W2Re2Se5Te3 (P3m1)

The starting structure is that of WSe2 (P6_3/mmc), with 3/8 of the Se replaced by Te and 1/2 of the W replaced by Re in one ordered arrangement.

How was it computed?
Structure relaxed by rev-vdW-DF2 in the program VASP. Also run on that structure: r2SCAN+D3(BJ) (GPAW).

Computing times, on virtual CPUs of a shared Intel Xeon server
Method | k-points | One run
rev-vdW-DF2 (VASP) | 10×10×1 | not given
TM (VASP) | 10×10×1 | not given
r2SCAN+D3(BJ) (GPAW) | 10×10×1 | 44 min on 8 CPUs
One run is the wall time to compute the 12-atom cell from scratch, at fixed geometry with those k-points, plus any analysis of its bands, orbitals and charges, which differs between methods.

A machine-learned potential finds that this structure, once disturbed, distorts and gains at least 35 meV per atom. The density of states is a broadened average over interpolated bands, and can be 20% or more from the value at the Fermi level itself. The spins were started parallel, and another order may lie lower.

Where are the atoms?
The crystal is trigonal, P3m1 (No. 156), with a = 3.386 Å, c = 26.700 Å. Its sites are Se 1a (0, 0, 0.4413), 1a (0, 0, 0.3171), 1a (0, 0, 0.9339), 1a (0, 0, 0.8138), 1b (1/3, 2/3, 0.5591); Te 1b (1/3, 2/3, 0.1937), 1b (1/3, 2/3, 0.0525), 1b (1/3, 2/3, 0.6917); W 1b (1/3, 2/3, 0.3792), 1a (0, 0, 0.6207); Re 1a (0, 0, 0.1238), 1b (1/3, 2/3, 0.8733).

What does the calculation predict?
Formation energy (eV/atom): rev-vdW-DF2 gives −0.154
Spin moment per atom (μB): rev-vdW-DF2 gives 0.04, r2SCAN+D3(BJ) gives 0.11
Volume per atom (Å³): rev-vdW-DF2 gives 22.09
Density of states within 0.4 eV of E_F (states/eV per atom): rev-vdW-DF2 gives 0.48, r2SCAN+D3(BJ) gives 0.37

It has no band gap in rev-vdW-DF2, and the states at the Fermi level are mainly Re d. The hybrid HSE06+D3(BJ) in the program VASP has no result, as it failed a test of convergence.